Relaxed structures: BaHCl

Films of BaHCl with (100) faces were cut to different thicknesses. Each has the bulk's composition, and bare surfaces. The in-plane lattice was held at the bulk's, and all atoms relaxed.

BaHCl (P4/nmm), relaxed in PBEsol (Quantum ESPRESSO):
{"group": "P4/nmm", "origin": 2, "cell": {"a": 4.349, "c": 7.089}, "sites": [["Ba", "2c", 0.25, 0.25, 0.7919], ["Cl", "2c", 0.25, 0.25, 0.3428], ["H", "2a", 0.25, 0.75, 0]]}

The (100) surface of BaHCl (P4/nmm), 4.3 Å film, relaxed in PBEsol (Quantum ESPRESSO):
6
Lattice="4.3486 0 0 0 7.0888 0 0 0 15.1737" pbc="T T F"
Cl 2.174 4.542 6.263
H 0 0.367 6.543
Ba 2.174 1.591 6.96
Ba 0 5.497 8.214
H 2.174 6.722 8.631
Cl 0 2.547 8.911

The (100) surface of BaHCl (P4/nmm), 6.5 Å film, relaxed in PBEsol (Quantum ESPRESSO):
9
Lattice="4.3486 0 0 0 7.0888 0 0 0 17.3474" pbc="T T F"
H 0 0.231 6.463
Ba 2.174 1.459 6.606
Cl 2.174 4.511 6.601
H 2.174 0.022 8.674
Cl 0 2.357 8.674
Ba 0 5.531 8.674
Ba 2.174 1.459 10.741
Cl 2.174 4.511 10.746
H 0 0.231 10.885

The (100) surface of BaHCl (P4/nmm), 8.7 Å film, relaxed in PBEsol (Quantum ESPRESSO):
12
Lattice="4.3486 0 0 0 7.0888 0 0 0 19.5211" pbc="T T F"
H 0 0.402 6.487
Cl 2.174 4.653 6.492
Ba 2.174 1.636 6.732
Ba 0 5.665 8.495
H 2.174 0.074 8.705
Cl 0 2.462 8.828
Cl 2.174 4.627 10.693
H 0 7.015 10.816
Ba 2.174 1.424 11.027
Ba 0 5.453 12.789
Cl 0 2.436 13.029
H 2.174 6.687 13.034

The (100) surface of BaHCl (P4/nmm), 10.9 Å film, relaxed in PBEsol (Quantum ESPRESSO):
15
Lattice="4.3486 0 0 0 7.0888 0 0 0 21.6948" pbc="T T F"
H 0 0.276 6.477
Cl 2.174 4.541 6.546
Ba 2.174 1.507 6.657
Ba 0 5.56 8.581
Cl 0 2.393 8.744
H 2.174 7.079 8.653
Ba 2.174 1.393 10.847
Cl 2.174 4.629 10.847
H 0 7.02 10.847
Cl 0 2.393 12.951
H 2.174 7.079 13.042
Ba 0 5.56 13.113
Ba 2.174 1.507 15.038
Cl 2.174 4.541 15.149
H 0 0.276 15.218
